Relaxed structures: Al2PAs

In Al2PAs, a fraction x of the P atoms was replaced by Sb. Every composition used one cell of 12 atoms with 3 of these sites, and the atoms and the lattice relaxed.

Al6SbP2As3 (P31m), relaxed in PBE (CP2K):
{"group": "P31m", "cell": {"a": 7.016, "c": 6.657}, "sites": [["Al", "1a", 0, 0, 0.9741], ["Al", "2b", "1/3", "2/3", 0.0129], ["Al", "3c", 0, 0.3611, 0.5002], ["As", "3c", 0, 0.3418, 0.8748], ["P", "2b", "1/3", "2/3", 0.3755], ["Sb", "1a", 0, 0, 0.3742]]}
